Computed properties of CaCrOS (P63mc)

CaCrOS was modelled from CaFeOS (P63mc) by replacing Fe by Cr.

The geometry is from r2SCAN (our DFT code, 500 eV cutoff) under symmetry constraints. Values from PBEsol (our DFT code) and the machine-learned potential CHGNet 0.3.0 follow a separate relaxation.

Computing times, on virtual CPUs of a shared AMD EPYC server
Method | k-points | One run
r2SCAN (our DFT code) | 11×11×3 | 85 s on 1 CPU
PBEsol (our DFT code) | 11×11×3 | 52 s on 1 CPU
r2SCAN (our DFT code, second run) | 11×11×3 | 2.2 min on 1 CPU
HSE06 (VASP) | 6×6×2 | not given
CHGNet 0.3.0 | n/a | under 1 s on 1 CPU
PBEsol+DMFT (w2dynamics) | 12×12×4 | not given
One run is the wall time to compute the 8-atom cell from scratch, at fixed geometry with those k-points, plus any analysis of its bands, orbitals and charges, which differs between methods. DMFT's k-points and times are for primitive cells, which can have fewer atoms, and one run covers its bands and all the iterations of its loop.

The formation energy's elemental references include the S8 molecule. The density of states is a broadened average over interpolated bands, and can be 20% or more from the value at the Fermi level itself. Bulk CaCrOS was computed with parallel spins. At its relaxed geometry under PBEsol, the lower of two antiparallel starts ends about 105 meV per magnetic atom lower, so the moment, gap and stability given are not the ground state's.

Property | r2SCAN | PBEsol | CHGNet 0.3.0
Formation energy (eV/atom) | −1.962 | −1.656 | n/a
Spin moment per atom (μB) | 1.00 | 1.00 | n/a
Volume per atom (Å³) | 17.55 | 16.94 | 18.27
Bulk modulus (GPa) | n/a | 80 | 57
Density of states at E_F (states/eV per atom) | 0.51 | 0.56 | n/a
Shear modulus (GPa) | n/a | 28 | 15
Debye temperature from elasticity (K) | n/a | 372 | 274

It has no band gap in r2SCAN, and the states at the Fermi level are mainly Cr d. The hybrid HSE06 in our DFT code has no result, as its electronic state failed the program's own checks. Dynamical mean-field theory (PBEsol+DMFT in w2dynamics; U = 5.7 eV and J = 0.7 eV on Cr d; a static U of 8 eV on O p and 3 eV on S p) describes the paramagnet at 600 K. Such results depend on U and J, and some true Mott insulators stay metals. The paramagnet is a bad metal, in which d electrons of Cr scatter too strongly to form quasiparticles, so it has no mass enhancement. It has unscreened d moments of up to 3.8 μB.

At 0 K, r2SCAN finds no imaginary vibration at the zone centre.

The crystal is hexagonal (P63mc). Its primitive cell in POSCAR format:
CaCrOS
1.0
3.759 0 0
-1.8795 3.2553 0
0 0 11.4716
O S Ca Cr
2 2 2 2
Direct
0 0 0.0663
0 0 0.5663
0.3333 0.6667 0.3189
0.6667 0.3333 0.8189
0.3333 0.6667 0.0024
0.6667 0.3333 0.5024
0 0 0.235
0 0 0.735